Relaxed structures: SnGeSeTe

Films of SnGeSeTe with (010) faces were cut to different thicknesses. Each has the bulk's composition, and bare surfaces. Indices refer to the conventional cell of the ordered crystal (Cm). The in-plane lattice was held at the bulk's, and all atoms relaxed.

The (010) surface of SnGeSeTe (Cm), 4.2 Å film, relaxed in PBEsol (GPAW):
16
Lattice="7.3081 -0.0001 0 -2.5691 13.7207 0 0 0 15.0881" pbc="T T F"
Te 6.251 1.635 6.385
Te 3.654 5.281 6.489
Sn 3.489 0.028 6.594
Ge 1.158 3.469 6.746
Sn 3.513 10.179 6.721
Se -1.312 11.941 6.706
Ge -1.233 6.773 6.847
Se 1.067 8.716 6.765
Ge -2.518 13.633 8.242
Se 2.351 1.855 8.323
Ge -0.127 10.329 8.342
Sn 4.798 3.319 8.367
Se -0.028 5.081 8.382
Sn 2.204 6.888 8.494
Te 2.369 12.141 8.599
Te 4.967 8.495 8.703

The (010) surface of SnGeSeTe (Cm), 6.3 Å film, relaxed in PBEsol (GPAW):
24
Lattice="7.3081 -0.0001 0 -2.5691 13.7207 0 0 0 17.1763" pbc="T T F"
Te 3.829 5.276 6.447
Sn 3.223 10.194 6.399
Te 6.407 1.758 6.499
Sn 0.765 13.591 6.462
Se 1.115 8.755 6.68
Se -1.253 12.04 6.746
Ge 1.127 3.26 6.936
Ge 5.91 6.727 6.862
Se 2.481 1.603 8.588
Sn 4.874 3.373 8.588
Se -0.07 5.122 8.588
Sn 2.287 6.986 8.588
Te 4.816 8.763 8.588
Ge -0.007 10.39 8.588
Te 2.406 12.148 8.588
Ge -2.366 13.642 8.588
Ge 1.127 3.26 10.24
Ge 5.91 6.727 10.314
Se -1.253 12.04 10.43
Se 1.115 8.755 10.497
Te 6.407 1.758 10.678
Te 3.829 5.276 10.729
Sn 0.765 13.591 10.715
Sn 3.223 10.194 10.777

The (010) surface of SnGeSeTe (Cm), 8.4 Å film, relaxed in PBEsol (GPAW):
32
Lattice="7.3081 -0.0001 0 -2.5691 13.7207 0 0 0 19.2644" pbc="T T F"
Te 3.661 5.275 6.307
Te 6.344 1.604 6.382
Sn 3.44 10.164 6.514
Sn 3.413 0.072 6.605
Se 1.049 8.793 6.596
Se -1.257 11.969 6.702
Ge 6.026 6.658 6.772
Ge 1.12 3.414 6.9
Sn 4.81 3.369 8.292
Sn 2.2 6.92 8.315
Ge -0.102 10.316 8.309
Ge -2.476 13.629 8.302
Se 2.385 1.831 8.514
Se -0.06 5.114 8.506
Te 4.943 8.526 8.531
Te 2.415 12.11 8.494
Te 6.228 1.666 10.734
Te 3.699 5.25 10.77
Se 1.1 8.692 10.751
Se -1.344 11.974 10.758
Sn 3.485 0.059 10.949
Ge 1.182 3.456 10.955
Ge -1.191 6.769 10.962
Sn 3.526 10.229 10.972
Ge -0.165 10.275 12.365
Ge 4.742 13.519 12.493
Se 0.028 5.108 12.563
Se 2.334 1.933 12.668
Sn 2.128 6.933 12.66
Sn 4.725 3.304 12.751
Te 5.059 8.464 12.882
Te 2.376 12.136 12.957

The (010) surface of SnGeSeTe (Cm), 10.4 Å film, relaxed in PBEsol (GPAW):
40
Lattice="7.3081 -0.0001 0 -2.5691 13.7207 0 0 0 21.3526" pbc="T T F"
Te 6.42 1.616 6.442
Te 3.765 5.294 6.36
Sn 3.27 0.075 6.533
Sn 3.351 10.141 6.452
Se 1.092 8.816 6.702
Ge 6.014 6.606 6.776
Se -1.231 11.993 6.811
Ge 1.094 3.354 6.874
Sn 4.837 3.342 8.41
Te 2.395 12.175 8.429
Sn 2.239 6.947 8.485
Te 4.964 8.552 8.529
Ge -0.042 10.374 8.542
Ge -2.427 13.648 8.498
Se 2.349 1.821 8.581
Se -0.035 5.055 8.609
Te 6.248 1.678 10.676
Ge 0.952 3.383 10.676
Te 3.731 5.214 10.676
Ge 5.912 6.715 10.676
Se 1.22 8.72 10.676
Sn 3.405 10.226 10.676
Se -1.238 12.032 10.676
Sn 0.809 13.685 10.676
Se -0.035 5.055 12.743
Se 2.349 1.821 12.771
Te 4.964 8.552 12.823
Ge -0.042 10.374 12.811
Sn 4.837 3.342 12.942
Sn 2.239 6.947 12.867
Te 2.395 12.175 12.924
Ge -2.427 13.648 12.855
Ge 1.094 3.354 14.479
Se -1.231 11.993 14.542
Ge 6.014 6.606 14.577
Se 1.092 8.816 14.651
Sn 3.27 0.075 14.82
Te 6.42 1.616 14.911
Sn 3.351 10.141 14.9
Te 3.765 5.294 14.992
